Relaxed structures: Nb3Sn

In Nb3Sn, one Nb atom in 24 was replaced by Mo or Hf. All runs used one cell of 32 atoms, in which the atoms and the lattice relaxed.

Nb3Sn (Pm-3n), relaxed in r2SCAN+D3(BJ)-ATM+SOC:
{"group": "Pm-3n", "cell": {"a": 5.285}, "sites": [["Nb", "6d", 0, 0.25, 0.5], ["Sn", "2a", 0, 0, 0]]}

Mo substituting for Nb in Nb3Sn (Pm-3n), 1 in 24, relaxed in r2SCAN:
{"group": "I-4m2", "cell": {"a": 10.557, "c": 10.652}, "sites": [["Mo", "2a", 0, 0, 0], ["Nb", "2b", 0, 0, 0.5], ["Nb", "2c", 0, 0.5, 0.25], ["Nb", "2d", 0, 0.5, 0.75], ["Nb", "4e", 0, 0, 0.245], ["Nb", "4f", 0, 0.5, 0.5004], ["Nb", "16j", 0.1231, 0.2498, 0.3747], ["Nb", "16j", 0.1232, 0.2495, 0.8758], ["Sn", "8i", 0, 0.2493, 0.1244], ["Sn", "8i", 0, 0.2493, 0.6255]]}

Mo substituting for Nb in Nb3Sn (Pm-3n), 1 in 24, relaxed in PBEsol:
{"group": "I-4m2", "cell": {"a": 10.476, "c": 10.551}, "sites": [["Mo", "2a", 0, 0, 0], ["Nb", "2b", 0, 0, 0.5], ["Nb", "2c", 0, 0.5, 0.25], ["Nb", "2d", 0, 0.5, 0.75], ["Nb", "4e", 0, 0, 0.2456], ["Nb", "4f", 0, 0.5, 0.5], ["Nb", "16j", 0.1232, 0.2496, 0.8757], ["Nb", "16j", 0.1236, 0.2498, 0.3746], ["Sn", "8i", 0, 0.2491, 0.1245], ["Sn", "8i", 0, 0.2494, 0.6253]]}

Mo substituting for Nb in Nb3Sn (Pm-3n), 1 in 24, relaxed in r2SCAN+D3(BJ)-ATM+SOC:
{"group": "I-4m2", "cell": {"a": 10.529, "c": 10.597}, "sites": [["Mo", "2a", 0, 0, 0], ["Nb", "2b", 0, 0, 0.5], ["Nb", "2c", 0, 0.5, 0.25], ["Nb", "2d", 0, 0.5, 0.75], ["Nb", "4e", 0, 0, 0.2452], ["Nb", "4f", 0, 0.5, 0.5003], ["Nb", "16j", 0.1236, 0.2496, 0.8757], ["Nb", "16j", 0.1238, 0.2497, 0.3746], ["Sn", "8i", 0, 0.2492, 0.1244], ["Sn", "8i", 0, 0.2493, 0.6254]]}

Hf substituting for Nb in Nb3Sn (Pm-3n), 1 in 24, relaxed in r2SCAN:
{"group": "I-4m2", "cell": {"a": 10.614, "c": 10.663}, "sites": [["Hf", "2a", 0, 0, 0], ["Nb", "2b", 0, 0, 0.5], ["Nb", "2c", 0, 0.5, 0.25], ["Nb", "2d", 0, 0.5, 0.75], ["Nb", "4e", 0, 0, 0.2601], ["Nb", "4f", 0, 0.5, 0.0015], ["Nb", "16j", 0.1235, 0.2506, 0.8733], ["Nb", "16j", 0.1253, 0.2505, 0.3753], ["Sn", "8i", 0, 0.2509, 0.1262], ["Sn", "8i", 0, 0.2519, 0.6236]]}

Hf substituting for Nb in Nb3Sn (Pm-3n), 1 in 24, relaxed in PBEsol:
{"group": "I-4m2", "cell": {"a": 10.527, "c": 10.563}, "sites": [["Hf", "2a", 0, 0, 0], ["Nb", "2b", 0, 0, 0.5], ["Nb", "2c", 0, 0.5, 0.25], ["Nb", "2d", 0, 0.5, 0.75], ["Nb", "4e", 0, 0, 0.2591], ["Nb", "4f", 0, 0.5, 0.0013], ["Nb", "16j", 0.124, 0.2505, 0.8737], ["Nb", "16j", 0.1252, 0.2505, 0.3752], ["Sn", "8i", 0, 0.251, 0.1262], ["Sn", "8i", 0, 0.2516, 0.6239]]}

Hf substituting for Nb in Nb3Sn (Pm-3n), 1 in 24, relaxed in r2SCAN+D3(BJ)-ATM+SOC:
{"group": "I-4m2", "cell": {"a": 10.582, "c": 10.613}, "sites": [["Hf", "2a", 0, 0, 0], ["Nb", "2b", 0, 0, 0.5], ["Nb", "2c", 0, 0.5, 0.25], ["Nb", "2d", 0, 0.5, 0.75], ["Nb", "4e", 0, 0, 0.2597], ["Nb", "4f", 0, 0.5, 0.0017], ["Nb", "16j", 0.1238, 0.2506, 0.8734], ["Nb", "16j", 0.1257, 0.2504, 0.3753], ["Sn", "8i", 0, 0.2507, 0.1262], ["Sn", "8i", 0, 0.2519, 0.6236]]}
